LaScZr2P4 (P2/m)

LaScZr2P4 was modelled from ScZrP2 (R-3m) by making a 1 + 1 superlattice of Sc and La (10-10) planes ({211} on the underlying cubic axes).

We optimised the atoms and lattice with plane-wave r2SCAN in VASP, keeping the symmetry. We then ran the hybrid HSE06 (VASP) on the result. For comparison we relaxed it with PBEsol (GPAW) and the machine-learned potential PET-OMat-S.

Computing times, on virtual CPUs of a shared Intel Xeon server
Method | k-points | One run
r2SCAN (VASP) | 9×6×6 | not given
r2SCAN (GPAW) | 9×6×6 | 29 min on 8 CPUs
PBEsol (GPAW) | 9×6×6 | 8.8 min on 8 CPUs
rSCAN (Quantum ESPRESSO) | 9×6×6 | not given
HSE06 (VASP) | 8×6×6 | not given
HSEsol (VASP) | 8×6×6 | not given
PET-OMat-S | n/a | under 1 s on 1 CPU
One run is the wall time to compute the 8-atom cell from scratch, at fixed geometry with those k-points, plus any analysis of its bands, orbitals and charges, which differs between methods. HSE06 (VASP) takes its exact exchange from every second k-point along each axis. HSEsol (VASP) takes its exact exchange from every second k-point along each axis.

The formation energy's elemental references include orthorhombic P. HSE06 tends to make a metal's bands too wide and its moments too large, so a GGA is often nearer to measurement. The density of states is a broadened average over interpolated bands, and can be 20% or more from the value at the Fermi level itself.

The crystal is monoclinic (P2/m). Its primitive cell in extended XYZ format, in Å:
8
Lattice="0 3.8521 0 0.0031 0 6.6812 6.4215 0 -2.2241" pbc="T T T"
P 1.679 0 4.377
P 1.742 1.926 1.195
P 4.746 0 0.08
P 4.683 1.926 3.262
La 0 0 0
Sc 0.002 1.926 3.341
Zr 3.212 0 2.229
Zr 3.211 1.926 -1.112

Property | r2SCAN | HSE06 | PBEsol | PET-OMat-S
Formation energy (eV/atom) | −1.593 | n/a | −1.469 | −1.423
Volume per atom (Å³) | 20.66 | n/a | 19.91 | 20.58
Bulk modulus (GPa) | n/a | n/a | n/a | 102
Density of states within 0.4 eV of E_F (states/eV per atom) | 0.37 | 0.31 | 0.38 | n/a

It has no band gap in r2SCAN. It has none in HSE06 or HSEsol either.

At 0 K, PET-OMat-S finds no imaginary vibration in a supercell of 64 atoms.